Relaxed structures: Cu7Al

In Cu7Al, every Al atom was replaced by Zn or Ga. Each began in the structure of Cu7Al, and the atoms and the lattice relaxed within its symmetry.

Cu7Al (P2/m), relaxed in PBE (VASP):
{"group": "P2/m", "cell": {"a": 4.446, "b": 2.627, "c": 8.6, "beta": 100.87}, "sites": [["Al", "1d", 0.5, 0, 0], ["Cu", "1b", 0, 0.5, 0], ["Cu", "1c", 0, 0, 0.5], ["Cu", "1h", 0.5, 0.5, 0.5], ["Cu", "2m", 0.2488, 0, 0.2525], ["Cu", "2n", 0.2507, 0.5, 0.7481]]}
